Orthorhombic NaLiO8Cl2 from first principles

NaLiO8Cl2 was modelled from NaO4Cl (Cmcm) by replacing 50% of the Na by Li in an ordered pattern.

Method
VASP relaxed the cell in PBE, with PBE PAW potentials (Li_sv, O, Na_pv, Cl), a 520 eV cutoff, Gaussian smearing of 0.02 eV. That geometry also served for G0W0@PBE (VASP). A copy was also relaxed with the machine-learned potential SevenNet-0.

Computing times, on virtual CPUs of a shared server
Method | k-points | One run
PBE (VASP) | 5×5×4 | not given
SCAN (VASP) | 5×5×4 | not given
HSE06@PBE (GPAW) | 3×3×2 | 2.8 min on 2 CPUs
G0W0@PBE (VASP) | 2×2×2 | not given
SevenNet-0 | n/a | under 1 s on 1 CPU
One run is the wall time to compute the 12-atom cell from scratch, at fixed geometry with those k-points, plus any analysis of its bands, orbitals and charges, which differs between methods.

The G0W0@PBE gap is rough, as its k-mesh is coarse.

Properties
Property | Method and value
Band gap (eV) | PBE gives 5.36, G0W0@PBE gives 9.08
Formation energy (eV/atom) | PBE gives −0.543, SevenNet-0 gives −0.577
Volume per atom (Å³) | PBE gives 13.71, SevenNet-0 gives 13.64
Harmonic-mean electron mass (m_e) | PBE gives 0.708
Long-wavelength refractive index | PBE gives 1.49

In PBE the gap is indirect; the valence edge is mainly O p; the conduction edge is mainly O p, O s and Cl s. In ABINIT, PBE gives a formation energy of −0.487 eV/atom and a volume per atom of 13.99 Å³.

Stability
At 0 K, PBE finds it unstable, with imaginary vibration at the zone centre (down to 116i cm⁻¹).

Structure
Orthorhombic, Amm2 (No. 38), with a = 6.982 Å, b = 6.817 Å, c = 6.914 Å
O 4d (0, 0.173, 0.051), 4e (1/2, 0.326, 0.431), 4c (0.333, 0, 0.681), 4c (0.170, 0, 0.299)
Li 2b (1/2, 0, 0.409)
Na 2a (0, 0, 0.680)
Cl 2b (1/2, 0, 0.810), 2a (0, 0, 0.176)

Na has 8 O at 2.33 to 2.89 Å; Li has 1 Cl at 2.77 and 6 O at 2.21 to 2.43 Å.